Relaxed structures: Cd2ZnTe3

In Cd2ZnTe3, one Cd atom in 10 was replaced by Ga or Ag. All runs used one cell of 30 atoms, in which the atoms and the lattice relaxed.

Cd2ZnTe3 (Cm), relaxed in r2SCAN:
{"group": "Cm", "cell": {"a": 7.857, "b": 13.586, "c": 4.513, "beta": 125.05}, "sites": [["Cd", "4b", 0.0011, 0.3362, 0.0011], ["Te", "2a", 0.2743, 0.5, 0.2744], ["Te", "4b", 0.2366, 0.1595, 0.2366], ["Zn", "2a", 0.0002, 0, 0.0003]]}

Ga substituting for Cd in Cd2ZnTe3 (Cm), 1 in 10, relaxed in r2SCAN:
30
Lattice="6.7528 6.8076 3.2113 6.7568 -6.8174 3.2238 9.0022 0.0032 -6.4261" pbc="T T T"
Te 11.251 0.002 -4.963
Cd 11.253 -2.232 -3.212
Cd 11.252 2.234 -3.21
Te 9 -2.17 -1.494
Te 13.511 -2.176 -1.513
Te 18.004 -2.181 -1.502
Te 8.983 2.171 -1.526
Te 13.511 2.172 -1.507
Te 18.022 2.169 -1.511
Ga 9.013 -4.568 -0.036
Cd 13.48 -4.578 -0.003
Zn 4.493 -0.008 0.004
Zn 9.002 0.015 0.005
Zn 13.511 -0.003 0.006
Zn 18.008 -0.003 0.007
Cd 9.004 4.563 -0.005
Cd 13.508 4.588 -0.014
Te 6.75 -0.001 1.458
Te 11.257 -0.006 1.461
Te 15.76 -0.006 1.487
Te 20.263 0.001 1.455
Te 6.822 -4.652 1.674
Te 11.198 -4.657 1.683
Te 6.744 4.629 1.689
Te 11.259 4.629 1.699
Cd 6.763 -2.241 3.2
Cd 11.244 -2.244 3.205
Cd 6.763 2.23 3.211
Cd 11.283 2.226 3.213
Zn 6.763 6.802 3.203

Ga substituting for Cd in Cd2ZnTe3 (Cm), 1 in 10, relaxed in PBEsol:
30
Lattice="6.6908 6.7423 3.1751 6.6941 -6.7536 3.1921 8.9231 0.0058 -6.3668" pbc="T T T"
Te 11.151 0.004 -4.915
Cd 11.157 -2.21 -3.185
Cd 11.15 2.216 -3.183
Te 8.923 -2.154 -1.483
Te 13.392 -2.154 -1.502
Te 17.841 -2.162 -1.494
Te 8.901 2.153 -1.517
Te 13.392 2.155 -1.503
Te 17.86 2.153 -1.507
Ga 8.924 -4.523 -0.038
Cd 13.357 -4.531 -0.009
Zn 4.45 -0.009 0.003
Zn 8.922 0.016 0.006
Zn 13.389 0.002 0.004
Zn 17.849 0 0.002
Cd 8.922 4.518 -0.007
Cd 13.387 4.542 -0.02
Te 6.688 -0.001 1.441
Te 11.157 -0.006 1.446
Te 20.081 0 1.438
Te 15.621 -0.005 1.471
Te 6.756 -4.607 1.66
Te 11.095 -4.613 1.657
Te 6.679 4.581 1.662
Te 11.158 4.581 1.674
Cd 6.701 -2.218 3.167
Cd 11.134 -2.226 3.166
Cd 6.702 2.211 3.173
Cd 11.179 2.206 3.177
Zn 6.7 6.733 3.171

Ag substituting for Cd in Cd2ZnTe3 (Cm), 1 in 10, relaxed in r2SCAN:
30
Lattice="6.7336 6.7888 3.233 6.7333 -6.7889 3.2339 8.9436 0.0006 -6.3943" pbc="T T T"
Te 11.187 -0.001 -4.931
Cd 11.16 -2.221 -3.169
Cd 11.196 2.233 -3.192
Te 13.427 -2.175 -1.479
Te 17.92 -2.159 -1.464
Te 8.945 2.172 -1.486
Te 13.436 2.17 -1.467
Te 17.929 2.169 -1.456
Te 8.945 -2.204 -1.45
Ag 8.967 -4.563 0.007
Zn 4.506 0.019 0.005
Zn 8.977 -0.018 -0.001
Zn 13.484 -0.008 0.05
Cd 8.974 4.596 -0.011
Cd 13.482 4.578 0.046
Cd 13.408 -4.559 0.058
Zn 17.9 0.001 0.071
Te 6.736 -0.011 1.484
Te 11.214 -0.007 1.487
Te 15.681 0.046 1.528
Te 20.157 0.014 1.519
Te 6.77 -4.635 1.69
Te 11.141 -4.633 1.719
Te 6.732 4.63 1.721
Te 11.206 4.626 1.731
Zn 6.735 -6.767 3.226
Cd 6.736 -2.266 3.207
Cd 11.236 -2.258 3.218
Cd 6.742 2.225 3.22
Cd 11.256 2.222 3.24

Ag substituting for Cd in Cd2ZnTe3 (Cm), 1 in 10, relaxed in PBEsol:
30
Lattice="6.6722 6.7207 3.199 6.6716 -6.7207 3.2004 8.8601 0.001 -6.3242" pbc="T T T"
Te 11.084 0 -4.878
Cd 11.094 2.212 -3.158
Cd 11.057 -2.196 -3.132
Te 13.302 -2.154 -1.461
Te 8.864 2.151 -1.472
Te 8.861 -2.197 -1.429
Te 17.753 -2.139 -1.45
Te 13.31 2.152 -1.45
Te 17.761 2.151 -1.438
Ag 8.887 -4.515 0.009
Zn 4.466 0.021 0.005
Zn 8.896 -0.021 0.002
Cd 8.891 4.545 -0.012
Cd 13.358 4.534 0.047
Cd 13.287 -4.511 0.062
Zn 13.361 -0.008 0.057
Zn 17.733 0 0.077
Te 6.675 -0.012 1.47
Te 11.111 -0.007 1.477
Te 19.972 0.016 1.508
Te 15.537 0.057 1.528
Te 6.718 -4.585 1.659
Te 11.029 -4.582 1.689
Te 6.67 4.58 1.701
Te 11.101 4.576 1.711
Zn 6.671 -6.695 3.192
Cd 6.672 -2.248 3.172
Cd 11.134 -2.238 3.186
Cd 6.68 2.203 3.188
Cd 11.15 2.202 3.211

Ag substituting for Cd in Cd2ZnTe3 (Cm), 1 in 10, relaxed in r2SCAN+rVV10:
30
Lattice="6.6879 6.7485 3.2166 6.6877 -6.7487 3.2174 8.8804 0.0005 -6.3566" pbc="T T T"
Te 11.108 -0.001 -4.9
Cd 11.082 -2.21 -3.15
Cd 11.117 2.221 -3.175
Te 13.333 -2.162 -1.467
Te 17.796 -2.144 -1.452
Te 8.881 2.159 -1.475
Te 13.342 2.157 -1.455
Te 8.881 -2.193 -1.436
Te 17.806 2.155 -1.444
Ag 8.907 -4.535 0.006
Zn 4.476 0.018 0.009
Zn 8.915 -0.017 0.004
Cd 8.912 4.568 -0.012
Cd 13.389 4.552 0.046
Cd 13.314 -4.531 0.061
Zn 13.391 -0.009 0.054
Zn 17.777 0.002 0.077
Te 6.69 -0.012 1.479
Te 11.136 -0.008 1.481
Te 15.572 0.049 1.525
Te 20.018 0.015 1.515
Te 6.727 -4.609 1.68
Te 11.06 -4.607 1.713
Te 6.686 4.603 1.714
Te 11.128 4.599 1.724
Zn 6.69 -6.726 3.212
Cd 6.691 -2.256 3.188
Cd 11.161 -2.245 3.201
Cd 6.697 2.212 3.202
Cd 11.181 2.21 3.222
